Relaxed structures: MgBi4O8

In MgBi4O8, one Bi atom in 8 (site 3 of 4) was replaced by As, Se or Sn. All runs used one cell of 26 atoms, in which the atoms and the lattice relaxed.

MgBi4O8 (P1), relaxed in r2SCAN:
26
Lattice="2.9471 5.3005 -0.1927 2.8027 -2.7259 -6.1821 -5.8094 2.5819 -6.4586" pbc="T T T"
Bi -2.997 -0.121 -12.589
O -0.678 3.413 -11.739
O -1.754 0.162 -10.876
Bi 0.007 1.704 -10.158
O -3.69 2.306 -9.731
O -2.286 4.967 -9.486
O 0.547 -0.337 -9.251
Bi -2.982 0.503 -8.596
O -1.088 1.577 -7.937
O 0.9 4.175 -7.315
Mg -2.948 4.939 -7.321
O -1.387 6.384 -7.2
Mg -0.116 -0.366 -7.087
O 1.445 1.08 -6.965
Bi -0.02 2.602 -6.365
O -1.892 3.599 -5.934
O 3.888 3.595 -5.892
O -0.648 0.835 -5.322
Bi -2.923 1.181 -4.793
Bi 2.856 1.178 -4.751
O 1.223 2.884 -4.652
Bi 2.984 4.426 -3.934
O -0.713 5.029 -3.507
Bi -0.005 3.226 -2.372
O 1.889 4.3 -1.713
O 0.929 1.597 -0.898

MgBi4O8 (P1), relaxed in PBEsol:
26
Lattice="2.9416 5.3794 -0.1126 2.8225 -2.8735 -6.1736 -5.7864 2.5205 -6.3318" pbc="T T T"
Bi -2.956 -0.337 -12.475
O -0.668 3.228 -11.58
O -1.785 -0.05 -10.697
Bi 0.018 1.552 -10.061
O -2.174 4.9 -9.217
O 0.66 -0.487 -9.081
Bi -2.973 0.391 -8.488
O -0.989 1.499 -7.889
O 0.918 4.132 -7.219
Mg -2.909 4.908 -7.169
Mg -0.076 -0.479 -7.033
O -1.313 6.365 -6.917
O 1.521 0.979 -6.781
Bi -0.003 2.529 -6.279
O -1.909 3.485 -5.839
O 3.866 3.477 -5.816
O -0.656 0.715 -5.271
Bi -2.908 1.199 -4.71
Bi 2.867 1.192 -4.687
O 1.168 2.816 -4.501
Bi 2.971 4.418 -3.865
O -0.761 5.076 -3.416
O 2.072 -0.311 -3.281
Bi -0.02 3.258 -2.291
O 1.964 4.365 -1.692
O 0.929 1.618 -0.91

MgBi4O8 (P1), relaxed in r2SCAN+D3(BJ)-ATM:
26
Lattice="2.9421 5.2598 -0.2157 2.794 -2.6746 -6.1461 -5.8043 2.593 -6.4531" pbc="T T T"
Bi -3.003 -0.054 -12.542
O -0.679 3.45 -11.701
O -1.745 0.233 -10.843
Bi 0 1.754 -10.11
O -3.671 2.335 -9.705
O -2.297 4.97 -9.49
O 0.531 -0.293 -9.229
Bi -2.984 0.523 -8.591
O -1.107 1.594 -7.908
O 0.891 4.183 -7.302
Mg -2.949 4.924 -7.326
O -1.4 6.37 -7.222
Mg -0.121 -0.34 -7.065
O 1.428 1.107 -6.961
Bi -0.026 2.617 -6.35
O -1.896 3.607 -5.928
O 3.875 3.603 -5.882
O -0.645 0.861 -5.294
Bi -2.918 1.178 -4.805
Bi 2.853 1.174 -4.759
O 1.231 2.903 -4.651
Bi 2.976 4.424 -3.919
O -0.695 5.006 -3.514
Bi -0.008 3.193 -2.399
O 1.869 4.265 -1.716
O 0.925 1.594 -0.894

MgBi4O8 (P1), relaxed in r2SCAN0:
26
Lattice="2.8947 5.1885 -0.259 2.7382 -2.5825 -6.1718 -5.7606 2.6345 -6.5693" pbc="T T T"
Bi -3.01 0.076 -12.674
O -0.748 3.565 -11.893
O -1.744 0.357 -11.035
Bi -0.024 1.813 -10.213
O -3.624 2.377 -9.816
O -2.369 5.028 -9.732
O 0.433 -0.174 -9.404
Bi -2.954 0.615 -8.679
O -1.164 1.686 -7.977
O 0.842 4.168 -7.394
Mg -2.962 4.92 -7.4
O -1.451 6.356 -7.429
Mg -0.159 -0.283 -7.072
O 1.351 1.154 -7.101
Bi -0.051 2.644 -6.433
O -1.85 3.673 -5.991
O 3.847 3.659 -5.921
O -0.684 0.945 -5.393
Bi -2.913 1.167 -4.866
Bi 2.784 1.153 -4.796
O 1.215 2.925 -4.794
Bi 2.935 4.381 -3.972
O -0.666 4.946 -3.575
Bi 0.004 3.183 -2.438
O 1.795 4.254 -1.736
O 0.905 1.547 -0.894

MgBi4O8 (P1), relaxed in HSE06:
26
Lattice="2.9248 5.3058 -0.1644 2.7934 -2.7692 -6.2111 -5.7823 2.5594 -6.4573" pbc="T T T"
Bi -2.978 -0.2 -12.623
O -0.688 3.359 -11.783
O -1.758 0.076 -10.923
Bi 0.01 1.626 -10.18
O -2.286 4.94 -9.478
O 0.539 -0.378 -9.273
Bi -2.96 0.493 -8.581
O -1.068 1.586 -7.963
O 0.892 4.115 -7.311
Mg -2.936 4.909 -7.286
O -1.378 6.359 -7.175
Mg -0.11 -0.409 -7.081
O 1.448 1.042 -6.97
Bi -0.021 2.557 -6.371
O 3.891 3.546 -5.876
O -1.859 3.558 -5.917
O -0.656 0.811 -5.366
Bi -2.921 1.183 -4.77
Bi 2.829 1.172 -4.729
O 1.198 2.833 -4.671
Bi 2.967 4.384 -3.928
O -0.738 5.019 -3.485
O 2.088 -0.298 -3.279
Bi -0.003 3.251 -2.329
O 1.889 4.344 -1.711
O 0.924 1.567 -0.894

As substituting for Bi (site 3 of 4) in MgBi4O8 (P1), 1 in 8, relaxed in r2SCAN:
26
Lattice="3.1218 5.3826 -0.1615 2.9482 -2.7925 -6.1071 -5.9728 2.485 -6.2448" pbc="T T T"
O -1.596 3.543 -11.245
O -2.329 -0.162 -10.26
Bi 0.534 2.277 -10.228
O -2.165 4.477 -8.746
Bi -2.774 0.545 -8.32
O -0.886 1.459 -7.962
O 1.345 4.149 -7.754
Mg 0.076 -0.341 -7.223
Mg -3.245 4.699 -7.064
O 1.632 1.119 -6.972
Bi 0.33 2.67 -6.478
Bi 5.799 2.58 -6.134
O -2.008 6.034 -6.086
O 1.014 -1.517 -5.756
O -2.497 3.519 -5.574
O -0.714 0.607 -5.279
Bi -2.715 1.479 -4.671
O 2.013 2.593 -4.441
Bi 0.157 -0.734 -3.922
As 3.125 1.397 -3.93
O -0.298 4.774 -3.855
O 2.305 -0.03 -3.588
O -1.92 2.146 -2.881
Bi 0.073 3.238 -2.298
O 2.009 4.203 -1.56
O 0.888 1.287 -0.983

As substituting for Bi (site 3 of 4) in MgBi4O8 (P1), 1 in 8, relaxed in PBEsol:
26
Lattice="2.9991 5.361 -0.0976 2.8523 -2.866 -6.1285 -5.9477 2.5199 -6.3345" pbc="T T T"
O -1.665 3.493 -11.326
O -2.197 -0.078 -10.41
Bi 0.317 1.751 -10.091
O 0.681 -0.338 -9.205
O -2.19 4.539 -8.856
Bi -2.879 0.459 -8.438
O -1.024 1.499 -7.95
O 1.127 4.085 -7.746
Mg -0.068 -0.349 -7.235
Mg -3.189 4.739 -7.104
O 1.487 1.048 -6.932
Bi 0.141 2.62 -6.403
O -1.959 6.118 -6.217
Bi 5.654 2.487 -6.078
O 0.964 -1.587 -5.813
O -2.405 3.435 -5.778
O -0.845 0.516 -5.345
Bi -2.942 1.401 -4.796
O 1.86 2.511 -4.382
Bi 3.079 4.57 -4.081
As 3.031 1.339 -3.91
O -0.374 4.785 -3.764
O 2.232 -0.094 -3.509
Bi 0.076 3.25 -2.179
O 1.959 4.22 -1.563
O 0.89 1.37 -0.972

As substituting for Bi (site 3 of 4) in MgBi4O8 (P1), 1 in 8, relaxed in r2SCAN+D3(BJ)-ATM:
26
Lattice="3.1307 5.3626 -0.1746 2.9159 -2.7418 -6.0476 -5.9558 2.472 -6.2221" pbc="T T T"
O -1.595 3.533 -11.221
O -2.353 -0.144 -10.184
Bi 0.51 2.334 -10.149
O -2.135 4.469 -8.718
Bi -2.791 0.589 -8.251
O -0.895 1.49 -7.916
O 1.332 4.168 -7.704
Mg 0.055 -0.305 -7.15
Mg -3.231 4.683 -7.041
O 1.616 1.153 -6.905
Bi 0.312 2.706 -6.42
Bi 5.785 2.61 -6.101
O -1.974 6.006 -6.087
O 0.992 -1.49 -5.699
O -2.503 3.513 -5.541
O -0.72 0.623 -5.247
Bi -2.722 1.476 -4.644
O 2.01 2.616 -4.412
Bi 0.138 -0.697 -3.858
As 3.12 1.412 -3.92
O -0.29 4.746 -3.859
O 2.299 -0.011 -3.575
O -1.902 2.106 -2.853
Bi 0.075 3.217 -2.298
O 2.025 4.188 -1.586
O 0.903 1.264 -1.007

As substituting for Bi (site 3 of 4) in MgBi4O8 (P1), 1 in 8, relaxed in r2SCAN0:
26
Lattice="3.1125 5.3519 -0.1804 2.9783 -2.7775 -6.1008 -5.9163 2.4722 -6.182" pbc="T T T"
O -1.509 3.577 -11.136
O -2.285 -0.125 -10.221
Bi 0.616 2.241 -10.187
O -2.157 4.444 -8.664
Bi -2.702 0.531 -8.286
O -0.855 1.437 -7.898
O 1.388 4.132 -7.734
Mg 0.135 -0.349 -7.239
O 1.676 1.122 -7.018
Mg -3.215 4.643 -6.991
Bi 0.394 2.641 -6.479
Bi 5.799 2.54 -6.121
O -2.023 5.993 -6.004
O 1.074 -1.501 -5.749
O -2.431 3.485 -5.513
O -0.631 0.637 -5.224
Bi -2.647 1.466 -4.684
O 2.06 2.588 -4.48
Bi 0.228 -0.728 -3.943
As 3.135 1.41 -3.927
O -0.277 4.757 -3.794
O 2.32 -0.008 -3.631
O -1.935 2.167 -2.914
Bi 0.096 3.225 -2.312
O 1.964 4.178 -1.51
O 0.892 1.195 -0.917

As substituting for Bi (site 3 of 4) in MgBi4O8 (P1), 1 in 8, relaxed in HSE06:
26
Lattice="3.085 5.3911 -0.1311 3.026 -2.9001 -6.2208 -5.9536 2.4838 -6.2315" pbc="T T T"
O -1.534 3.532 -11.192
O -2.248 -0.196 -10.377
Bi 0.622 2.102 -10.335
O -2.21 4.467 -8.733
Bi -2.687 0.418 -8.421
O -0.838 1.349 -8.019
O 1.393 4.057 -7.818
Mg 0.164 -0.46 -7.382
O 1.69 1.012 -7.103
Mg -3.241 4.688 -7.039
Bi 0.396 2.535 -6.572
Bi 5.816 2.479 -6.174
O -2.066 6.052 -6.01
O 1.091 -1.584 -5.855
O -2.435 3.496 -5.586
O -0.662 0.585 -5.287
Bi -2.66 1.462 -4.71
O 2.025 2.519 -4.518
Bi 0.229 -0.82 -4.048
As 3.128 1.359 -3.94
O -0.307 4.807 -3.79
O 2.314 -0.07 -3.608
O -1.937 2.212 -2.939
Bi 0.08 3.258 -2.284
O 1.95 4.225 -1.467
O 0.858 1.282 -0.9

Se substituting for Bi (site 3 of 4) in MgBi4O8 (P1), 1 in 8, relaxed in r2SCAN:
26
Lattice="3.1254 5.4017 -0.226 2.9333 -2.7175 -6.2139 -5.7573 2.4484 -6.2858" pbc="T T T"
O -0.292 3.296 -11.716
O -1.743 0.069 -10.639
Bi 0.455 2.02 -10.201
O -2.085 4.39 -8.976
Bi -2.751 0.463 -8.426
O -0.952 1.43 -7.889
O 1.327 4.093 -7.841
Mg 0.056 -0.366 -7.232
Mg -3.008 4.758 -7.12
O 1.585 1.085 -6.849
O -0.816 6.501 -6.826
Bi 0.229 2.694 -6.469
Bi 5.986 2.695 -6.377
O 4.12 3.749 -5.996
O -2.198 3.468 -5.71
O -0.842 0.539 -5.341
Bi -2.808 1.469 -4.736
O 1.674 2.58 -4.293
Bi 3.145 4.593 -4.2
Se 2.912 1.375 -4.116
O -0.319 5.004 -4.016
O 2.016 0.103 -3.434
O -1.879 2.273 -2.896
Bi 0.042 3.316 -2.164
O 2.204 4.285 -1.718
O 0.833 1.619 -1.016

Se substituting for Bi (site 3 of 4) in MgBi4O8 (P1), 1 in 8, relaxed in PBEsol:
26
Lattice="3.0517 5.3223 -0.1953 2.9332 -2.749 -6.1229 -5.8021 2.4839 -6.2182" pbc="T T T"
O -0.479 3.237 -11.479
O -1.744 0.081 -10.458
Bi 0.318 1.856 -9.995
O -2.088 4.51 -8.993
Bi -2.799 0.472 -8.359
O -0.974 1.441 -7.787
O 1.204 4.031 -7.733
Mg 0.002 -0.38 -7.097
Mg -3.009 4.784 -7.049
O 1.555 1.046 -6.683
O -1.08 6.327 -6.735
Bi 0.15 2.675 -6.298
Bi 5.894 2.587 -6.213
O 4.02 3.621 -5.84
O -2.247 3.411 -5.687
O -0.874 0.507 -5.259
Bi -2.869 1.4 -4.698
Se 2.924 1.427 -4.208
O 1.608 2.619 -4.197
Bi 3.109 4.559 -4.015
O -0.396 4.869 -3.854
O 2.175 0.065 -3.495
O -1.965 2.297 -2.875
Bi 0 3.299 -2.116
O 2.094 4.222 -1.685
O 0.846 1.542 -1.037

Se substituting for Bi (site 3 of 4) in MgBi4O8 (P1), 1 in 8, relaxed in r2SCAN+D3(BJ)-ATM:
26
Lattice="3.1034 5.3503 -0.2418 2.9297 -2.6815 -6.1669 -5.7513 2.4645 -6.2601" pbc="T T T"
O -0.311 3.323 -11.622
O -1.724 0.15 -10.572
Bi 0.432 2.017 -10.124
O -2.065 4.412 -8.97
Bi -2.758 0.495 -8.404
O -0.959 1.461 -7.846
O 1.301 4.068 -7.845
Mg 0.043 -0.341 -7.183
Mg -2.985 4.768 -7.099
O 1.573 1.099 -6.792
O -0.886 6.431 -6.818
Bi 0.211 2.718 -6.426
Bi 5.957 2.693 -6.327
O 4.084 3.719 -5.954
O -2.2 3.455 -5.706
O -0.852 0.541 -5.329
Bi -2.814 1.455 -4.726
O 1.664 2.589 -4.264
Bi 3.117 4.589 -4.161
Se 2.916 1.389 -4.137
O -0.322 4.942 -3.996
O 2.048 0.103 -3.448
O -1.886 2.251 -2.887
Bi 0.034 3.302 -2.154
O 2.169 4.246 -1.704
O 0.843 1.593 -1.018

Sn substituting for Bi (site 3 of 4) in MgBi4O8 (P1), 1 in 8, relaxed in r2SCAN:
26
Lattice="2.9182 5.3277 -0.0908 2.9126 -2.9279 -5.9476 -5.9732 2.5982 -6.1208" pbc="T T T"
Bi -0.198 4.938 -12.103
O -1.348 3.264 -11.391
O -2.051 -0.223 -10.14
Bi 0.032 1.656 -9.675
O -2.209 4.83 -8.904
O 0.66 -0.382 -8.773
Bi -2.962 0.447 -8.172
O -0.921 1.388 -7.507
O 0.949 4.061 -7.306
Mg -3.105 4.686 -6.987
Mg -0.146 -0.439 -6.797
O -1.788 6.254 -6.505
O 1.719 1.037 -6.225
Bi -0.009 2.678 -5.96
O 3.83 3.303 -5.58
O -2.397 3.474 -5.579
O -0.783 0.394 -4.92
Bi -2.932 1.329 -4.547
Sn 2.899 1.385 -4.512
O 1.527 2.851 -4.092
Bi 3.12 4.423 -3.675
O 2.302 -0.211 -3.467
O -0.78 4.946 -3.415
Bi -0.008 3.326 -2.085
O 1.87 4.646 -1.855
O 0.944 1.376 -1.025

Sn substituting for Bi (site 3 of 4) in MgBi4O8 (P1), 1 in 8, relaxed in PBEsol:
26
Lattice="2.9058 5.3506 -0.0774 2.8901 -2.9504 -5.9714 -5.9258 2.5817 -6.1267" pbc="T T T"
Bi -0.154 4.95 -12.097
O -1.251 3.234 -11.306
O -1.961 -0.182 -10.164
Bi -0.013 1.618 -9.739
O -2.198 4.847 -8.931
O 0.703 -0.421 -8.758
Bi -2.945 0.435 -8.173
O -0.95 1.37 -7.53
O 0.94 4.061 -7.297
Mg -3.109 4.81 -7.012
Mg -0.143 -0.448 -6.802
O -1.656 6.291 -6.46
O 1.703 0.97 -6.241
Bi -0.055 2.681 -5.973
O 3.79 3.266 -5.598
O -2.363 3.523 -5.642
O -0.798 0.38 -4.942
Bi -2.914 1.313 -4.558
Sn 2.873 1.362 -4.532
O 1.476 2.827 -4.123
Bi 3.096 4.393 -3.688
O 2.285 -0.236 -3.464
O -0.776 4.967 -3.471
Bi -0.056 3.303 -2.113
O 1.969 4.449 -1.759
O 0.884 1.464 -1.039

Sn substituting for Bi (site 3 of 4) in MgBi4O8 (P1), 1 in 8, relaxed in r2SCAN+D3(BJ)-ATM:
26
Lattice="2.9191 5.2903 -0.11 2.909 -2.8832 -5.9229 -5.9575 2.5926 -6.1081" pbc="T T T"
Bi -0.187 4.943 -12.083
O -1.331 3.255 -11.394
O -2.041 -0.196 -10.109
Bi 0.027 1.696 -9.64
O -2.184 4.81 -8.893
O 0.656 -0.349 -8.747
Bi -2.953 0.472 -8.138
O -0.918 1.412 -7.472
O 0.966 4.048 -7.296
Mg -3.1 4.665 -6.982
Mg -0.131 -0.411 -6.768
O -1.777 6.222 -6.52
O 1.711 1.045 -6.213
Bi -0.005 2.695 -5.933
O 3.826 3.296 -5.57
O -2.406 3.464 -5.564
O -0.762 0.42 -4.895
Bi -2.921 1.329 -4.548
Sn 2.906 1.389 -4.516
O 1.539 2.852 -4.08
Bi 3.131 4.42 -3.661
O 2.327 -0.211 -3.472
O -0.776 4.917 -3.43
Bi -0.009 3.303 -2.103
O 1.851 4.639 -1.866
O 0.948 1.346 -1.057

Sn substituting for Bi (site 3 of 4) in MgBi4O8 (P1), 1 in 8, relaxed in HSE06:
26
Lattice="2.8941 5.3649 -0.0531 2.928 -3.0122 -5.9548 -5.9591 2.5933 -6.0665" pbc="T T T"
Bi -0.205 4.875 -12.017
O -1.377 3.281 -11.267
O -2.047 -0.266 -10.099
Bi 0.083 1.532 -9.681
O 0.69 -0.464 -8.763
O -2.238 4.846 -8.831
Bi -2.905 0.387 -8.157
O -0.897 1.312 -7.517
O 0.941 4.036 -7.268
Mg -3.082 4.673 -6.933
Mg -0.135 -0.516 -6.785
O -1.837 6.275 -6.358
O 1.742 1.024 -6.202
Bi 0.007 2.609 -5.969
O 3.866 3.319 -5.565
O -2.348 3.446 -5.556
O -0.807 0.321 -4.899
Bi -2.923 1.308 -4.501
Sn 2.866 1.361 -4.456
O 1.519 2.84 -4.083
Bi 3.1 4.384 -3.659
O 2.234 -0.194 -3.392
O -0.777 4.964 -3.342
Bi -0.001 3.359 -2.015
O 1.89 4.628 -1.832
O 0.93 1.403 -0.93
